Crystal record: VWB4 (P-6m2)

VWB4 was built from NbWB4 (P-6m2; itself made from WB2 by substitution) by replacing Nb by Zr, then replacing Zr by V.

PBE: plane-wave DFT (VASP), gave the structure
PET-OMat-S: machine-learned potential, relaxed for itself

Computing times, on virtual CPUs of a shared server
Method | k-points | One run
PBE (VASP) | 11×11×2 | 2.2 min on 1 CPU
r2SCAN (VASP) | 11×11×2 | 9.2 min on 1 CPU
PET-OMat-S | n/a | under 1 s on 1 CPU
One run is the wall time to compute the 12-atom cell from scratch, at fixed geometry with those k-points, plus any analysis of its bands, orbitals and charges, which differs between methods.

The density of states is a broadened average over interpolated bands, and can be 20% or more from the value at the Fermi level itself.

Hexagonal, P-6m2 (No. 187), with a = 2.981 Å, c = 13.748 Å
B 2i (2/3, 1/3, 0.2636), 2g (0, 0, 0.2200), 1c (1/3, 2/3, 0), 1a (0, 0, 0), 1f (2/3, 1/3, 1/2), 1d (1/3, 2/3, 1/2)
V 2i (2/3, 1/3, 0.1082)
W 2g (0, 0, 0.3813)

At 0 K, PET-OMat-S finds no imaginary vibration in a supercell of 48 atoms.

Property | PBE | PET-OMat-S
Formation energy (eV/atom) | −0.496 | −0.469
Volume per atom (Å³) | 8.81 | 8.82
Bulk modulus (GPa) | n/a | 291
Density of states within 0.4 eV of E_F (states/eV per atom) | 0.30 | n/a

It has no band gap in PBE, and the states at the Fermi level are mainly V d and W d.